Relaxed structures: CeTe2

One point defect at a time was put into CeTe2: Te vacancy (8-fold site); Te vacancy (5-fold site); Ce interstitial. The perfect cell has 24 atoms. Its lattice was held, and the atoms relaxed.

CeTe2 (P4/nmm), spin-polarized, relaxed in PBEsol:
{"group": "P4/nmm", "origin": 2, "cell": {"a": 4.443, "c": 8.871}, "sites": [["Ce", "2c", 0.25, 0.25, 0.2714], ["Te", "2a", 0.25, 0.75, 0], ["Te", "2c", 0.25, 0.25, 0.6358]]}

A neutral Te vacancy (8-fold site) in CeTe2 (P4/nmm), 24-atom cell, spin-polarized, relaxed in PBEsol:
{"group": "I-4m2", "cell": {"a": 8.886, "c": 17.742}, "sites": [["Ce", "8i", 0, 0.2495, 0.3721], ["Ce", "8i", 0, 0.252, 0.8614], ["Te", "2b", 0, 0, 0.5], ["Te", "4f", 0, 0.5, 0.5013], ["Te", "8g", 0.2207, 0.2207, 0], ["Te", "8i", 0, 0.2487, 0.68], ["Te", "8i", 0, 0.2489, 0.1843]]}

A neutral Te vacancy (5-fold site) in CeTe2 (P4/nmm), 24-atom cell, spin-polarized, relaxed in PBEsol:
{"group": "I4mm", "cell": {"a": 8.886, "c": 17.742}, "sites": [["Ce", "2a", 0, 0, 0.1317], ["Ce", "2a", 0, 0, 0.6353], ["Ce", "4b", 0, 0.5, 0.1355], ["Ce", "8c", 0.2423, 0.2423, 0.8657], ["Te", "2a", 0, 0, 0.8172], ["Te", "4b", 0, 0.5, 0.3182], ["Te", "8c", 0.2462, 0.2462, 0.184], ["Te", "8d", 0, 0.2469, 0.497], ["Te", "8d", 0, 0.2518, 0.0009]]}
